Relaxed structures: VAu4

One point defect at a time was put into VAu4: Au vacancy (next to 12 Au); H interstitial. The perfect cell has 30 atoms. Its lattice was held, and the atoms relaxed.

VAu4 (Fmmm), spin-polarized, relaxed in r2SCAN:
{"group": "Fmmm", "cell": {"a": 4.067, "b": 4.078, "c": 20.485}, "sites": [["Au", "8i", 0, 0, 0.1982], ["Au", "8i", 0, 0, 0.4076], ["V", "4a", 0, 0, 0]]}

VAu4 (Fmmm), spin-polarized, relaxed in PBEsol:
{"group": "Fmmm", "cell": {"a": 4.002, "b": 4.003, "c": 20.302}, "sites": [["Au", "8i", 0, 0, 0.1978], ["Au", "8i", 0, 0, 0.4084], ["V", "4a", 0, 0, 0]]}

A neutral Au vacancy (next to 12 Au) in VAu4 (Fmmm), 30-atom cell, spin-polarized, relaxed in r2SCAN:
29
Lattice="-0.0074 5.7597 0 8.6358 2.8688 0 -4.3179 -1.4344 -10.2427" pbc="T T T"
V -1.433 1.445 -10.228
V 4.318 1.434 -10.229
V 1.425 4.315 -10.228
V 4.314 4.314 -10.214
Au -2.885 0.008 -8.326
Au 0 0 -8.326
Au -2.891 2.879 -8.321
Au -0.004 2.88 -8.323
Au 2.884 2.88 -8.321
Au 2.878 5.752 -8.326
Au -1.49 1.443 -6.185
Au 1.475 1.437 -6.172
Au 4.318 1.434 -6.199
Au -1.482 4.323 -6.172
Au 1.482 4.317 -6.185
Au 0 0 -4.064
Au -0.004 2.88 -4.067
Au 2.905 2.895 -4.106
Au 5.728 2.892 -4.109
Au 2.9 5.737 -4.109
Au 5.724 5.734 -4.106
Au 1.438 1.438 -1.88
Au 4.318 1.434 -1.907
Au 1.436 4.315 -1.892
Au 4.314 4.314 -1.918
Au 7.192 4.314 -1.892
Au 7.191 7.19 -1.88
V 5.738 2.877 -0.003
V 2.89 5.752 -0.003

A neutral Au vacancy (next to 12 Au) in VAu4 (Fmmm), 30-atom cell, spin-polarized, relaxed in PBEsol:
29
Lattice="-0.0006 5.661 0 8.4912 2.8295 0 -4.2456 -1.4148 -10.151" pbc="T T T"
V -1.409 1.418 -10.138
V 4.246 1.415 -10.135
V 1.408 4.243 -10.138
V 4.245 4.245 -10.119
Au -2.838 0.006 -8.261
Au 0 0 -8.264
Au -2.841 2.828 -8.261
Au 0 2.83 -8.263
Au 2.84 2.833 -8.261
Au 2.838 5.655 -8.261
Au -1.49 1.418 -6.134
Au 1.429 1.413 -6.13
Au 4.246 1.415 -6.145
Au -1.429 4.248 -6.13
Au 1.49 4.243 -6.134
Au 2.853 2.84 -4.059
Au 5.639 2.843 -4.061
Au 2.852 5.647 -4.061
Au 5.638 5.65 -4.059
Au 0 0 -4.026
Au 0 2.83 -4.03
Au 4.246 1.415 -1.88
Au 1.418 4.244 -1.867
Au 4.245 4.245 -1.887
Au 7.072 4.246 -1.867
Au 1.411 1.417 -1.849
Au 7.079 7.074 -1.849
V 5.639 2.832 -0.004
V 2.851 5.658 -0.004

A neutral H interstitial in VAu4 (Fmmm), 30-atom cell, spin-polarized, relaxed in r2SCAN:
31
Lattice="-0.0074 5.7597 0 8.6358 2.8688 0 -4.3179 -1.4344 -10.2427" pbc="T T T"
Au -2.852 -0.014 -8.392
Au 0 0 -8.375
Au -2.857 2.9 -8.389
Au -0.004 2.88 -8.374
Au 2.85 2.86 -8.389
Au 2.844 5.774 -8.392
H 4.314 4.314 -7.755
Au -1.413 1.441 -6.21
Au 1.458 1.438 -6.194
Au 4.318 1.434 -6.219
Au -1.465 4.321 -6.194
Au 1.406 4.318 -6.21
Au 4.314 4.314 -6.033
Au 0 0 -4.079
Au -0.004 2.88 -4.079
Au 2.86 2.866 -4.053
Au 5.771 2.862 -4.052
Au 2.857 5.767 -4.052
Au 5.769 5.762 -4.053
Au 1.438 1.437 -1.912
Au 4.318 1.434 -1.906
Au 1.431 4.317 -1.905
Au 4.314 4.314 -1.924
Au 7.197 4.312 -1.905
Au 7.19 7.192 -1.912
V 0 0 -0.032
V -0.004 2.88 -0.026
V 2.887 2.877 -0.033
V 5.753 2.875 -0.024
V 2.875 5.753 -0.024
V 5.742 5.751 -0.033

A neutral H interstitial in VAu4 (Fmmm), 30-atom cell, spin-polarized, relaxed in PBEsol:
31
Lattice="-0.0006 5.661 0 8.4912 2.8295 0 -4.2456 -1.4148 -10.151" pbc="T T T"
V 4.245 4.245 -10.148
Au -2.796 -0.025 -8.292
Au 0 0 -8.29
Au 0 2.83 -8.292
Au 2.796 2.807 -8.291
Au -2.796 2.854 -8.291
Au 2.795 5.686 -8.292
H 4.245 4.245 -8.207
Au -1.41 1.415 -6.131
Au 1.416 1.416 -6.125
Au 4.246 1.415 -6.135
Au -1.417 4.245 -6.125
Au 1.409 4.246 -6.131
Au 4.245 4.245 -6.052
Au 0 0 -4.012
Au 0 2.83 -4.011
Au 2.823 2.826 -4.006
Au 5.669 2.826 -4.006
Au 2.822 5.664 -4.006
Au 5.668 5.664 -4.006
Au 1.414 1.415 -1.864
Au 4.246 1.415 -1.874
Au 1.414 4.244 -1.857
Au 4.245 4.245 -1.877
Au 7.076 4.246 -1.857
Au 7.077 7.075 -1.864
V 0 0 -0.011
V 2.852 2.828 -0.013
V 5.645 2.829 -0.013
V 2.846 5.662 -0.013
V 5.639 5.662 -0.013
